Y10FeAl3 (P63/mmc)

The starting structure is that of Y10RuAl3 (P63/mmc), with Ru replaced by Fe.

VASP relaxed the atoms and the lattice in PBE, with PBE PAW potentials (Al, Fe_pv, Y_sv), a 520 eV cutoff, Gaussian smearing of 0.1 eV and 3×3×3 k-points along the computed cell's own vectors. The spins are collinear and spin–orbit coupling is left out, so no moment has an orbital part. An atom's moment is the part within a sphere round it, so the atoms' moments needn't add up to the cell's.

Computing times, on virtual CPUs of a shared server
Method | k-points | Work | Runs | Total CPU time
PBE (VASP) | 3×3×3 | 1 cell of 28 atoms, relaxed | 4 | 3.7 h
A total includes any relaxation, mostly from another method's geometry, and further runs for band edges, spin states, other properties or references, whose cells and meshes can differ.

The PBE formation energy is against the pure elements, each relaxed by the same method, and has no fitted corrections. In a test on known compounds, such values lay typically 0.05 eV per atom from measured enthalpies, and over 0.18 in one case of ten. It doesn't show whether the crystal is stable against other compounds.

The crystal is hexagonal (P63/mmc). Its 28-atom cell in JSON:
{"lattice_angstrom": [[9.5175, 0.0, 0.0], [-4.7587, 8.2424, 0.0], [0.0, 0.0, 9.6135]], "species": ["Al", "Al", "Al", "Al", "Al", "Al", "Fe", "Fe", "Y", "Y", "Y", "Y", "Y", "Y", "Y", "Y", "Y", "Y", "Y", "Y", "Y", "Y", "Y", "Y", "Y", "Y", "Y", "Y"], "fractional": [[0.2236, 0.1118, 0.25], [0.1118, 0.2236, 0.75], [0.8882, 0.1118, 0.25], [0.7764, 0.8882, 0.75], [0.8882, 0.7764, 0.25], [0.1118, 0.8882, 0.75], [0.3333, 0.6667, 0.25], [0.6667, 0.3333, 0.75], [0.2094, 0.4189, 0.0633], [0.7906, 0.2094, 0.5633], [0.5811, 0.7906, 0.0633], [0.7906, 0.5811, 0.5633], [0.2094, 0.7906, 0.0633], [0.4189, 0.2094, 0.5633], [0.5811, 0.7906, 0.4367], [0.7906, 0.2094, 0.9367], [0.2094, 0.4189, 0.4367], [0.4189, 0.2094, 0.9367], [0.2094, 0.7906, 0.4367], [0.7906, 0.5811, 0.9367], [0.541, 0.0821, 0.25], [0.459, 0.541, 0.75], [0.9179, 0.459, 0.25], [0.459, 0.9179, 0.75], [0.541, 0.459, 0.25], [0.0821, 0.541, 0.75], [0.0, 0.0, 0.0], [0.0, 0.0, 0.5]]}

Spin moments in μB, in the same order of atoms:
PBE: 0.00 0.00 0.00 0.00 0.00 0.00 0.00 0.00 0.00 0.00 0.00 0.00 0.00 0.00 0.00 0.00 0.00 0.00 0.00 0.00 0.00 0.00 0.00 0.00 0.00 0.00 0.00 0.00

Net spin moment of the 28-atom cell: PBE gives 0.00 μB
Formation energy: PBE gives −0.223 eV/atom
Volume: PBE gives 26.93 Å³ per atom

In PBE the state given has no atom with a moment of 0.1 μB or more, and no gap or one of under 0.1 eV. Its spins started with sizes of 3 μB on Fe. The crystal was first relaxed from a start with parallel spins, and one other pattern of signs was then tried at that geometry. That ended with much the same moments as the first. An order that wasn't tried may lie lower. The relaxation kept the symmetry of the atoms and their starting spins. Any distortions of under 0.02 Å were then averaged out.